Relaxed structures: Ru

Hydrostatic pressure was applied to Ru. The atoms and the lattice relaxed at each pressure.

Ru (P63/mmc), at 3 GPa, relaxed in PBEsol (VASP):
{"group": "P6_3/mmc", "cell": {"a": 2.682, "c": 4.24}, "sites": [["Ru", "2c", "1/3", "2/3", 0.25]]}

Ru (P63/mmc), at 3 GPa, relaxed in LDA (GPAW):
{"group": "P6_3/mmc", "cell": {"a": 2.662, "c": 4.208}, "sites": [["Ru", "2c", "1/3", "2/3", 0.25]]}

Ru (P63/mmc), at 3 GPa, relaxed in r2SCAN (VASP):
{"group": "P6_3/mmc", "cell": {"a": 2.695, "c": 4.253}, "sites": [["Ru", "2c", "1/3", "2/3", 0.25]]}

Ru (P63/mmc), at 6 GPa, relaxed in PBEsol (VASP):
{"group": "P6_3/mmc", "cell": {"a": 2.674, "c": 4.229}, "sites": [["Ru", "2c", "1/3", "2/3", 0.25]]}

Ru (P63/mmc), at 6 GPa, relaxed in LDA (GPAW):
{"group": "P6_3/mmc", "cell": {"a": 2.655, "c": 4.198}, "sites": [["Ru", "2c", "1/3", "2/3", 0.25]]}

Ru (P63/mmc), at 6 GPa, relaxed in r2SCAN (VASP):
{"group": "P6_3/mmc", "cell": {"a": 2.687, "c": 4.243}, "sites": [["Ru", "2c", "1/3", "2/3", 0.25]]}

Ru (P63/mmc), at 9 GPa, relaxed in PBEsol (VASP):
{"group": "P6_3/mmc", "cell": {"a": 2.667, "c": 4.219}, "sites": [["Ru", "2c", "1/3", "2/3", 0.25]]}

Ru (P63/mmc), at 9 GPa, relaxed in LDA (GPAW):
{"group": "P6_3/mmc", "cell": {"a": 2.648, "c": 4.188}, "sites": [["Ru", "2c", "1/3", "2/3", 0.25]]}

Ru (P63/mmc), at 9 GPa, relaxed in r2SCAN (VASP):
{"group": "P6_3/mmc", "cell": {"a": 2.68, "c": 4.232}, "sites": [["Ru", "2c", "1/3", "2/3", 0.25]]}
